Relaxed structures: In2Al4P3Sb3

In In2Al4P3Sb3, every Sb atom was replaced by As or Bi. Each began in the structure of In2Al4P3Sb3, and the atoms and the lattice relaxed within its symmetry.

In2Al4P3Sb3 (P3m1), relaxed in revPBE0 (VASP):
{"group": "P3m1", "cell": {"a": 4.215, "c": 20.785}, "sites": [["Al", "1a", 0, 0, 0.8475], ["Al", "1b", "1/3", "2/3", 0.9944], ["Al", "1c", "2/3", "1/3", 0.1413], ["Al", "1c", "2/3", "1/3", 0.6719], ["In", "1a", 0, 0, 0.3235], ["In", "1b", "1/3", "2/3", 0.5171], ["P", "1b", "1/3", "2/3", 0.88], ["P", "1c", "2/3", "1/3", 0.0267], ["P", "1c", "2/3", "1/3", 0.5581], ["Sb", "1a", 0, 0, 0.1884], ["Sb", "1a", 0, 0, 0.7192], ["Sb", "1b", "1/3", "2/3", 0.3817]]}

In2Al4P3As3 (P3m1), relaxed in r2SCAN (VASP):
{"group": "P3m1", "cell": {"a": 4.039, "c": 19.851}, "sites": [["Al", "1a", 0, 0, 0.84], ["Al", "1b", "1/3", "2/3", 0.9959], ["Al", "1c", "2/3", "1/3", 0.1519], ["Al", "1c", "2/3", "1/3", 0.6755], ["As", "1a", 0, 0, 0.1923], ["As", "1a", 0, 0, 0.7162], ["As", "1b", "1/3", "2/3", 0.378], ["In", "1a", 0, 0, 0.3249], ["In", "1b", "1/3", "2/3", 0.5099], ["P", "1b", "1/3", "2/3", 0.8763], ["P", "1c", "2/3", "1/3", 0.0323], ["P", "1c", "2/3", "1/3", 0.5569]]}

In2Al4P3As3 (P3m1), relaxed in PBEsol (VASP):
{"group": "P3m1", "cell": {"a": 4.036, "c": 19.814}, "sites": [["Al", "1a", 0, 0, 0.8403], ["Al", "1b", "1/3", "2/3", 0.996], ["Al", "1c", "2/3", "1/3", 0.1519], ["Al", "1c", "2/3", "1/3", 0.6753], ["As", "1a", 0, 0, 0.1926], ["As", "1a", 0, 0, 0.7161], ["As", "1b", "1/3", "2/3", 0.3781], ["In", "1a", 0, 0, 0.3251], ["In", "1b", "1/3", "2/3", 0.5099], ["P", "1b", "1/3", "2/3", 0.8762], ["P", "1c", "2/3", "1/3", 0.0321], ["P", "1c", "2/3", "1/3", 0.5564]]}

In2Al4P3As3 (P3m1), relaxed in revPBE0 (VASP):
{"group": "P3m1", "cell": {"a": 4.049, "c": 19.912}, "sites": [["Al", "1a", 0, 0, 0.84], ["Al", "1b", "1/3", "2/3", 0.9958], ["Al", "1c", "2/3", "1/3", 0.1518], ["Al", "1c", "2/3", "1/3", 0.6754], ["As", "1a", 0, 0, 0.1925], ["As", "1a", 0, 0, 0.7162], ["As", "1b", "1/3", "2/3", 0.378], ["In", "1a", 0, 0, 0.3251], ["In", "1b", "1/3", "2/3", 0.51], ["P", "1b", "1/3", "2/3", 0.8763], ["P", "1c", "2/3", "1/3", 0.0323], ["P", "1c", "2/3", "1/3", 0.5567]]}

In2Al4P3Bi3 (P3m1), unstable to distortion according to a learned potential, relaxed in PBEsol (VASP):
{"group": "P3m1", "cell": {"a": 4.238, "c": 21.101}, "sites": [["Al", "1a", 0, 0, 0.8523], ["Al", "1b", "1/3", "2/3", 0.9929], ["Al", "1c", "2/3", "1/3", 0.134], ["Al", "1c", "2/3", "1/3", 0.6727], ["Bi", "1a", 0, 0, 0.1848], ["Bi", "1a", 0, 0, 0.7226], ["Bi", "1b", "1/3", "2/3", 0.385], ["In", "1a", 0, 0, 0.3196], ["In", "1b", "1/3", "2/3", 0.5231], ["P", "1b", "1/3", "2/3", 0.8805], ["P", "1c", "2/3", "1/3", 0.0221], ["P", "1c", "2/3", "1/3", 0.5605]]}

In2Al4P3Bi3 (P3m1), held on the lattice of In2Al4P3Sb3, relaxed in r2SCAN (VASP):
{"group": "P3m1", "cell": {"a": 4.209, "c": 20.733}, "sites": [["Al", "1a", 0, 0, 0.8517], ["Al", "1b", "1/3", "2/3", 0.9931], ["Al", "1c", "2/3", "1/3", 0.1351], ["Al", "1c", "2/3", "1/3", 0.6728], ["Bi", "1a", 0, 0, 0.1849], ["Bi", "1a", 0, 0, 0.722], ["Bi", "1b", "1/3", "2/3", 0.3849], ["In", "1a", 0, 0, 0.3205], ["In", "1b", "1/3", "2/3", 0.5226], ["P", "1b", "1/3", "2/3", 0.8799], ["P", "1c", "2/3", "1/3", 0.0224], ["P", "1c", "2/3", "1/3", 0.5601]]}

In2Al4P3Bi3 (P3m1), held on the lattice of In2Al4P3Sb3, relaxed in PBEsol (VASP):
{"group": "P3m1", "cell": {"a": 4.198, "c": 20.67}, "sites": [["Al", "1a", 0, 0, 0.8536], ["Al", "1b", "1/3", "2/3", 0.9932], ["Al", "1c", "2/3", "1/3", 0.1334], ["Al", "1c", "2/3", "1/3", 0.6734], ["Bi", "1a", 0, 0, 0.1843], ["Bi", "1a", 0, 0, 0.7231], ["Bi", "1b", "1/3", "2/3", 0.3854], ["In", "1a", 0, 0, 0.3194], ["In", "1b", "1/3", "2/3", 0.5237], ["P", "1b", "1/3", "2/3", 0.8797], ["P", "1c", "2/3", "1/3", 0.0206], ["P", "1c", "2/3", "1/3", 0.5601]]}
